Relaxed structures: MgV2O4

Shear strain was applied to MgV2O4 between [100] and [001]. The strain is the decrease of the right angle between them, in hundredths of a radian. Indices refer to the conventional cell of the ordered crystal (Imma). On the cubic axes of the simpler crystal in which Mg and V aren't told apart, [001] is of the type <100> and [100] is of the type <110>. Only the atoms relaxed in the strained cells.

MgV2O4 (Imma), spin-polarized, relaxed in PBE (VASP):
{"group": "Imma", "cell": {"a": 5.875, "b": 6.0, "c": 8.523}, "sites": [["Mg", "4a", 0, 0, 0], ["O", "8h", 0, 0.0094, 0.7521], ["O", "8i", 0.2436, 0.25, 0.9887], ["V", "4d", 0.25, 0.25, 0.75], ["V", "4e", 0, 0.25, 0.3789]]}

MgV2O4 (Imma), +1.5% shear strain between [100] and [001], spin-polarized, relaxed in PBE (VASP):
{"group": "C2/m", "cell": {"a": 10.276, "b": 6.004, "c": 5.876, "beta": 124.02}, "sites": [["Mg", "4e", 0.25, 0.25, 0], ["O", "4i", 0.2386, 0.5, 0.7446], ["O", "4i", 0.2389, 0.5, 0.2323], ["O", "8j", 0.0019, 0.2596, 0.7517], ["V", "2b", 0, 0.5, 0], ["V", "2d", 0, 0.5, 0.5], ["V", "4i", 0.1287, 0, 0.3809]]}

MgV2O4 (Imma), +3% shear strain between [100] and [001], spin-polarized, relaxed in PBE (VASP):
{"group": "C2/m", "cell": {"a": 10.203, "b": 6.004, "c": 5.877, "beta": 123.43}, "sites": [["Mg", "4e", 0.25, 0.25, 0], ["O", "4i", 0.2384, 0.5, 0.7443], ["O", "4i", 0.239, 0.5, 0.2323], ["O", "8j", 0.0018, 0.2596, 0.7514], ["V", "2b", 0, 0.5, 0], ["V", "2d", 0, 0.5, 0.5], ["V", "4i", 0.1287, 0, 0.3832]]}

MgV2O4 (Imma), +4.5% shear strain between [100] and [001], spin-polarized, relaxed in PBE (VASP):
{"group": "C2/m", "cell": {"a": 10.131, "b": 6.004, "c": 5.878, "beta": 122.84}, "sites": [["Mg", "4e", 0.25, 0.25, 0], ["O", "4i", 0.2383, 0.5, 0.7441], ["O", "4i", 0.239, 0.5, 0.2321], ["O", "8j", 0.0017, 0.2595, 0.751], ["V", "2b", 0, 0.5, 0], ["V", "2d", 0, 0.5, 0.5], ["V", "4i", 0.1287, 0, 0.3854]]}
